Relaxed structures: Ni2In

In Ni2In, every Ni atom was replaced by Cu or Ag. Each began in the structure of Ni2In, and the atoms and the lattice relaxed within its symmetry.

Ni2In (P63/mmc), unstable to distortion according to a learned potential, relaxed in AM05 (SIESTA):
{"group": "P6_3/mmc", "cell": {"a": 4.247, "c": 5.161}, "sites": [["In", "2c", "1/3", "2/3", 0.25], ["Ni", "2a", 0, 0, 0], ["Ni", "2d", "1/3", "2/3", 0.75]]}

Ag2In (P63/mmc), unstable to distortion according to a learned potential, relaxed in AM05 (SIESTA):
{"group": "P6_3/mmc", "cell": {"a": 4.729, "c": 5.728}, "sites": [["Ag", "2a", 0, 0, 0], ["Ag", "2d", "1/3", "2/3", 0.75], ["In", "2c", "1/3", "2/3", 0.25]]}

Cu2In (P63/mmc), held on the lattice of Ni2In, relaxed in r2SCAN (VASP):
{"group": "P6_3/mmc", "cell": {"a": 4.269, "c": 5.192}, "sites": [["Cu", "2a", 0, 0, 0], ["Cu", "2d", "1/3", "2/3", 0.75], ["In", "2c", "1/3", "2/3", 0.25]]}

Cu2In (P63/mmc), held on the lattice of Ni2In, relaxed in AM05 (SIESTA):
{"group": "P6_3/mmc", "cell": {"a": 4.247, "c": 5.159}, "sites": [["Cu", "2a", 0, 0, 0], ["Cu", "2d", "1/3", "2/3", 0.75], ["In", "2c", "1/3", "2/3", 0.25]]}
